Relaxed structures: NiBiAsO5

One point defect at a time was put into NiBiAsO5: Ni-on-As antisite; Bi vacancy. The perfect cell has 32 atoms. Its lattice was held, and the atoms relaxed.

NiBiAsO5 (P-1), spin-polarized, relaxed in r2SCAN:
{"group": "P-1", "cell": {"a": 5.235, "b": 6.716, "c": 6.837, "alpha": 111.4, "beta": 107.05, "gamma": 95.75}, "sites": [["As", "2i", 0.3413, 0.312, 0.6103], ["Bi", "2i", 0.0949, 0.2666, 0.0353], ["Ni", "2i", 0.3329, 0.8649, 0.7393], ["O", "2i", 0.081, 0.2746, 0.3742], ["O", "2i", 0.2332, 0.1505, 0.7258], ["O", "2i", 0.2701, 0.9988, 0.0476], ["O", "2i", 0.3673, 0.7382, 0.4316], ["O", "2i", 0.4149, 0.5819, 0.7971]]}

A neutral Ni-on-As antisite in NiBiAsO5 (P-1), 32-atom cell, spin-polarized, relaxed in r2SCAN:
32
Lattice="3.1981 -2.7001 5.97 -2.6896 3.9996 5.9245 -4.5815 -6.668 0.0027" pbc="T T T"
O -2.209 -4.421 1.223
O -1.67 -1.755 1.641
O -0.704 0.882 2.137
As -2.381 -3.13 2.35
O -4.027 -2.903 2.562
O -2.535 -6.371 3.174
Ni -4.256 -6.284 3.566
O -1.558 -3.522 3.778
Ni -4.901 -2.897 4.398
Ni 0.303 -2.938 4.431
O -0.362 -1.092 4.361
O -4.358 -4.823 4.719
Bi -2.46 -4.472 5.698
O -3.369 -2.534 5.746
O 1.839 -2.587 5.751
Bi -2.929 2.279 5.761
Bi -1.669 -1 6.057
Bi -1.129 -7.668 6.293
O -5.923 -2.795 6.288
O -0.658 -2.854 6.35
O 0.361 -0.367 7.145
Ni 0.871 -2.468 7.435
Ni -4.369 -2.45 7.482
O -3.744 -4.392 7.617
O -2.613 -1.83 8.187
As 0.141 0.882 8.306
O -1.502 1.09 8.533
O -0.032 -2.454 9.171
As -1.679 -2.272 9.525
O -3.596 -6.144 9.736
O -2.298 -3.643 10.288
O -1.752 -0.963 10.646

A neutral Ni-on-As antisite in NiBiAsO5 (P-1), 32-atom cell, spin-polarized, relaxed in PBEsol:
32
Lattice="3.2018 -2.7038 5.9754 -2.6576 3.9642 5.8925 -4.5573 -6.6347 0.0062" pbc="T T T"
O -2.172 -4.401 1.184
O -1.635 -1.727 1.64
O -0.679 0.857 2.127
As -2.343 -3.122 2.345
O -4.002 -2.903 2.586
O -2.547 -6.231 3.221
Ni -4.256 -6.251 3.606
O -1.477 -3.545 3.756
Ni -4.849 -2.902 4.408
O -0.356 -1.123 4.37
Ni 0.314 -2.919 4.463
O -4.4 -4.746 4.702
Bi -2.406 -4.466 5.658
O 1.835 -2.585 5.729
O -3.329 -2.535 5.662
Bi -2.883 2.236 5.696
Bi -1.685 -1.021 6.072
O -5.875 -2.812 6.213
Bi -1.116 -7.636 6.299
O -0.633 -2.892 6.309
O 0.389 -0.406 7.109
Ni 0.903 -2.492 7.437
Ni -4.362 -2.454 7.494
O -3.704 -4.372 7.586
O -2.538 -1.871 8.141
As 0.175 0.851 8.284
O -1.477 1.057 8.55
O 0.042 -2.46 9.201
As -1.625 -2.296 9.512
O -3.505 -6.148 9.712
O -2.262 -3.691 10.266
O -1.753 -0.98 10.646

A neutral Ni-on-As antisite in NiBiAsO5 (P-1), 32-atom cell, spin-polarized, relaxed in r2SCAN+rVV10:
32
Lattice="3.1515 -2.6626 5.8985 -2.6713 3.9859 5.8836 -4.5783 -6.6587 -0.0008" pbc="T T T"
O -2.211 -4.401 1.181
O -1.67 -1.739 1.638
O -0.703 0.899 2.127
As -2.395 -3.121 2.313
O -4.044 -2.897 2.512
O -2.518 -6.351 3.162
Ni -4.245 -6.265 3.539
O -1.576 -3.517 3.74
O -0.384 -1.089 4.292
Ni -4.897 -2.905 4.359
Ni 0.277 -2.926 4.375
O -4.36 -4.814 4.7
Bi -2.443 -4.455 5.663
O 1.803 -2.554 5.679
O -3.376 -2.521 5.686
Bi -2.888 2.26 5.752
Bi -1.701 -0.978 5.968
Bi -1.193 -7.618 6.189
O -5.912 -2.794 6.253
O -0.69 -2.834 6.294
O 0.342 -0.349 7.05
Ni -4.358 -2.432 7.418
Ni 0.839 -2.43 7.362
O -3.74 -4.367 7.559
O -2.621 -1.789 8.104
As 0.12 0.895 8.216
O -1.527 1.104 8.424
O -0.05 -2.43 9.108
As -1.701 -2.245 9.445
O -3.627 -6.132 9.644
O -2.339 -3.624 10.176
O -1.782 -0.948 10.574

A neutral Ni-on-As antisite in NiBiAsO5 (P-1), 32-atom cell, spin-polarized, relaxed in HSE06:
32
Lattice="3.2314 -2.7286 6.0094 -2.7125 4.0188 5.9504 -4.5904 -6.685 0.0062" pbc="T T T"
O -2.242 -4.453 1.281
O -1.682 -1.796 1.628
O -0.717 0.868 2.122
As -2.389 -3.142 2.377
O -4.026 -2.912 2.587
O -2.526 -6.445 3.167
Ni -4.276 -6.314 3.567
O -1.58 -3.511 3.813
Ni 0.312 -2.951 4.446
Ni -4.921 -2.879 4.42
O -0.351 -1.077 4.414
O -4.352 -4.852 4.733
Bi -2.521 -4.491 5.715
O -3.372 -2.55 5.823
O 1.859 -2.618 5.819
Bi -2.978 2.31 5.77
Bi -1.625 -1.015 6.115
O -5.946 -2.783 6.335
Bi -1.077 -7.718 6.377
O -0.622 -2.849 6.406
O 0.354 -0.362 7.213
Ni -4.379 -2.472 7.514
Ni 0.893 -2.493 7.456
O -3.762 -4.423 7.65
O -2.626 -1.861 8.245
As 0.136 0.888 8.362
O -1.499 1.091 8.581
O -0.025 -2.478 9.148
As -1.659 -2.291 9.552
O -3.618 -6.137 9.8
O -2.241 -3.634 10.366
O -1.685 -0.969 10.651

A neutral Bi vacancy in NiBiAsO5 (P-1), 32-atom cell, spin-polarized, relaxed in PBEsol:
31
Lattice="3.2018 -2.7038 5.9754 -2.6576 3.9642 5.8925 -4.5573 -6.6347 0.0062" pbc="T T T"
O -1.685 -1.699 1.682
O -0.662 0.781 2.098
As -2.278 -3.175 2.347
O -3.931 -2.978 2.727
O -2.685 -6.282 3.199
As -4.35 -6.212 3.507
O -1.404 -3.527 3.818
Ni -4.848 -2.852 4.438
O -0.358 -0.964 4.354
Ni 0.298 -2.932 4.541
O -4.425 -4.922 4.712
O -3.303 -2.627 5.616
Bi -2.355 -4.57 5.682
O 1.697 -2.527 5.713
Bi -2.887 2.412 5.765
O -5.71 -2.843 6.068
O -0.648 -2.854 6.242
Bi -1.824 -0.974 6.163
O -4.546 -0.39 7.086
O 0.196 -0.43 7.208
Ni 0.856 -2.473 7.419
Ni -4.418 -2.408 7.363
O -3.732 -4.403 7.551
O -2.527 -1.917 8.112
As 0.159 0.874 8.346
O -1.477 1.162 8.71
O 0.07 -2.48 9.151
As -1.601 -2.328 9.512
O -3.445 -6.183 9.706
O -2.235 -3.69 10.247
O -1.701 -0.97 10.6

A neutral Bi vacancy in NiBiAsO5 (P-1), 32-atom cell, spin-polarized, relaxed in r2SCAN+rVV10:
31
Lattice="3.1515 -2.6626 5.8985 -2.6713 3.9859 5.8836 -4.5783 -6.6587 -0.0008" pbc="T T T"
O -1.68 -1.699 1.663
O -0.687 0.841 2.122
As -2.28 -3.178 2.29
O -3.909 -3.02 2.642
O -2.73 -6.274 3.209
As -4.383 -6.209 3.496
O -1.422 -3.518 3.767
O -0.39 -0.942 4.29
Ni -4.926 -2.824 4.418
Ni 0.257 -2.896 4.486
O -4.469 -4.948 4.698
Bi -2.425 -4.587 5.648
O -3.297 -2.639 5.597
O 1.678 -2.491 5.635
Bi -2.909 2.384 5.772
O -5.803 -2.871 6.135
Bi -1.909 -0.977 6.065
O -0.655 -2.825 6.175
O -4.514 -0.362 7.042
O 0.106 -0.376 7.152
Ni -4.465 -2.393 7.336
Ni 0.819 -2.414 7.341
O -3.808 -4.405 7.51
O -2.535 -1.881 8.043
As 0.067 0.91 8.278
O -1.558 1.228 8.634
O 0.017 -2.46 9.075
As -1.642 -2.269 9.44
O -3.599 -6.152 9.635
O -2.293 -3.601 10.161
O -1.722 -0.914 10.507

A neutral Bi vacancy in NiBiAsO5 (P-1), 32-atom cell, spin-polarized, relaxed in HSE06 (doubtful):
31
Lattice="3.2314 -2.7286 6.0094 -2.7125 4.0188 5.9504 -4.5904 -6.685 0.0062" pbc="T T T"
O -1.692 -1.725 1.668
O -0.705 0.759 2.162
As -2.251 -3.165 2.381
O -3.878 -2.996 2.789
O -2.778 -6.321 3.265
As -4.419 -6.263 3.553
O -1.398 -3.489 3.86
O -0.375 -0.929 4.413
Ni -4.902 -2.82 4.466
Ni 0.292 -2.917 4.596
O -4.508 -4.963 4.719
Bi -2.526 -4.603 5.697
O -3.349 -2.668 5.669
O 1.707 -2.57 5.758
Bi -2.926 2.473 5.767
O -5.834 -2.843 6.049
Bi -1.871 -1.038 6.234
O -0.615 -2.856 6.264
O -4.567 -0.344 7.241
O 0.066 -0.409 7.338
Ni 0.874 -2.52 7.454
Ni -4.507 -2.391 7.472
O -3.849 -4.48 7.588
O -2.487 -1.969 8.16
As 0.086 0.899 8.428
O -1.505 1.249 8.857
O 0.07 -2.544 9.147
As -1.569 -2.334 9.548
O -3.53 -6.182 9.755
O -2.177 -3.669 10.3
O -1.624 -0.968 10.571
